Relaxed structures: Mo2S3Se

In Mo2S3Se, every Mo atom was replaced by Zr, Sn or W. Each began in the structure of Mo2S3Se, and the atoms and the lattice relaxed within its symmetry.

Mo2S3Se (P3m1), relaxed in rev-vdW-DF2 (Quantum ESPRESSO):
{"group": "P3m1", "cell": {"a": 3.202, "c": 12.531}, "sites": [["Mo", "1a", 0, 0, 0.0008], ["Mo", "1b", "1/3", "2/3", 0.4901], ["S", "1a", 0, 0, 0.3666], ["S", "1b", "1/3", "2/3", 0.1254], ["S", "1b", "1/3", "2/3", 0.8764], ["Se", "1a", 0, 0, 0.627]]}

Zr2S3Se (P3m1), relaxed in rev-vdW-DF2 (Quantum ESPRESSO):
{"group": "P3m1", "cell": {"a": 3.589, "c": 12.376}, "sites": [["S", "1a", 0, 0, 0.3659], ["S", "1b", "1/3", "2/3", 0.1272], ["S", "1b", "1/3", "2/3", 0.8744], ["Se", "1a", 0, 0, 0.6297], ["Zr", "1a", 0, 0, 0.0006], ["Zr", "1b", "1/3", "2/3", 0.4885]]}

Zr2S3Se (P3m1), relaxed in r2SCAN+D3(BJ) (VASP):
{"group": "P3m1", "cell": {"a": 3.594, "c": 12.504}, "sites": [["S", "1a", 0, 0, 0.3681], ["S", "1b", "1/3", "2/3", 0.1249], ["S", "1b", "1/3", "2/3", 0.8765], ["Se", "1a", 0, 0, 0.6277], ["Zr", "1a", 0, 0, 0.0005], ["Zr", "1b", "1/3", "2/3", 0.4886]]}

Sn2S3Se (P3m1), unstable to distortion according to a learned potential, relaxed in rev-vdW-DF2 (Quantum ESPRESSO):
{"group": "P3m1", "cell": {"a": 3.704, "c": 11.512}, "sites": [["S", "1a", 0, 0, 0.3562], ["S", "1b", "1/3", "2/3", 0.1364], ["S", "1b", "1/3", "2/3", 0.8534], ["Se", "1a", 0, 0, 0.6486], ["Sn", "1a", 0, 0, 0.9969], ["Sn", "1b", "1/3", "2/3", 0.4948]]}

Zr2S3Se (P3m1), held on the lattice of Mo2S3Se, relaxed in rev-vdW-DF2 (Quantum ESPRESSO):
{"group": "P3m1", "cell": {"a": 3.202, "c": 12.531}, "sites": [["S", "1a", 0, 0, 0.3536], ["S", "1b", "1/3", "2/3", 0.1365], ["S", "1b", "1/3", "2/3", 0.8685], ["Se", "1a", 0, 0, 0.6406], ["Zr", "1a", 0, 0, 0.0025], ["Zr", "1b", "1/3", "2/3", 0.4846]]}

Zr2S3Se (P3m1), held on the lattice of Mo2S3Se, relaxed in r2SCAN+D3(BJ) (VASP):
{"group": "P3m1", "cell": {"a": 3.201, "c": 12.491}, "sites": [["S", "1a", 0, 0, 0.3566], ["S", "1b", "1/3", "2/3", 0.1344], ["S", "1b", "1/3", "2/3", 0.8686], ["Se", "1a", 0, 0, 0.6387], ["Zr", "1a", 0, 0, 0.0014], ["Zr", "1b", "1/3", "2/3", 0.4866]]}
